Ag2ZnGeTe2Se2 (P1)

This crystal was modelled from Cu2ZnGeTe4 (I-4) by replacing 50% of the Te by Se in an ordered pattern, then replacing Cu by Ag.

r2SCAN: meta-GGA DFT (our DFT code), gave the structure
HSE06: hybrid DFT (VASP), at the r2SCAN geometry
PBEsol: plane-wave DFT (our DFT code), relaxed for itself

Computing times, on virtual CPUs of a shared AMD EPYC server
Method | k-points | One run
r2SCAN (our DFT code) | 5×5×6 | 4.4 min on 1 CPU
PBEsol (our DFT code) | 5×5×6 | 2.4 min on 1 CPU
mBJ (VASP) | 5×5×6 | not given
B3LYP (VASP) | 3×3×3 | not given
HSE06 (VASP) | 3×3×3 | not given
One run is the wall time to compute the 8-atom cell from scratch, at fixed geometry with those k-points, plus any analysis of its bands, orbitals and charges, which differs between methods.

Spin-orbit coupling is left out of the properties listed below, though the crystal holds Te.

The crystal is triclinic (P1). Its primitive cell in extended XYZ format, in Å:
8
Lattice="-3.0229 3.0425 5.7194 3.154 -3.1399 5.8327 3.0228 3.1397 -5.7683" pbc="T T T"
Ag -2.83 2.968 5.72
Ag 3.133 -0.068 2.919
Zn 2.924 3.056 0.007
Ge 0.022 3.185 2.865
Se 1.533 4.451 1.484
Se 1.664 1.548 -1.478
Te 1.405 1.573 4.377
Te 1.676 -1.453 7.184

Zn has 2 Se at 2.46 and 2 Te at 2.64 to 2.65 Å; Ag has 2 Se at 2.62 to 2.69 and 2 Te at 2.77 to 2.79 Å; Ge has 2 Se at 2.40 to 2.41 and 2 Te at 2.61 Å.

Property | Method and value
Band gap (eV) | r2SCAN gives 0.54, HSE06 gives 1.06, PBEsol gives 0.07
Formation energy (eV/atom) | r2SCAN gives −0.302, PBEsol gives −0.199
Volume per atom (Å³) | r2SCAN gives 27.57, PBEsol gives 26.76
Bulk modulus (GPa) | PBEsol gives 52
Harmonic-mean electron mass (m_e) | r2SCAN gives 0.079
Harmonic-mean hole mass (m_e) | r2SCAN gives 0.17

In r2SCAN the gap is direct; the valence edge is mainly Te p and Se p.

At 0 K, r2SCAN finds no imaginary vibration at the zone centre.